Relaxed structures: PdZn

In PdZn, every Zn atom was replaced by Mn, Fe or Hg. Each began in the structure of PdZn, and the atoms and the lattice relaxed within its symmetry.

PdZn (P4/mmm), relaxed in PBEsol (VASP):
{"group": "P4/mmm", "cell": {"a": 2.865, "c": 3.349}, "sites": [["Pd", "1a", 0, 0, 0], ["Zn", "1d", 0.5, 0.5, 0.5]]}

PdMn (P4/mmm), spin-polarized, not the ground state, relaxed in PBEsol (VASP):
{"group": "P4/mmm", "cell": {"a": 2.938, "c": 3.343}, "sites": [["Mn", "1d", 0.5, 0.5, 0.5], ["Pd", "1a", 0, 0, 0]]}

PdFe (P4/mmm), spin-polarized, relaxed in PBEsol (VASP):
{"group": "P4/mmm", "cell": {"a": 2.665, "c": 3.709}, "sites": [["Fe", "1d", 0.5, 0.5, 0.5], ["Pd", "1a", 0, 0, 0]]}

PdHg (P4/mmm), relaxed in PBEsol (VASP):
{"group": "P4/mmm", "cell": {"a": 3.017, "c": 3.75}, "sites": [["Hg", "1d", 0.5, 0.5, 0.5], ["Pd", "1a", 0, 0, 0]]}

PdHg (P4/mmm), held on the lattice of PdZn, relaxed in PBEsol (VASP):
{"group": "P4/mmm", "cell": {"a": 2.865, "c": 3.349}, "sites": [["Hg", "1d", 0.5, 0.5, 0.5], ["Pd", "1a", 0, 0, 0]]}

PdHg (P4/mmm), held on the lattice of PdZn, relaxed in r2SCAN (VASP):
{"group": "P4/mmm", "cell": {"a": 2.893, "c": 3.343}, "sites": [["Hg", "1d", 0.5, 0.5, 0.5], ["Pd", "1a", 0, 0, 0]]}
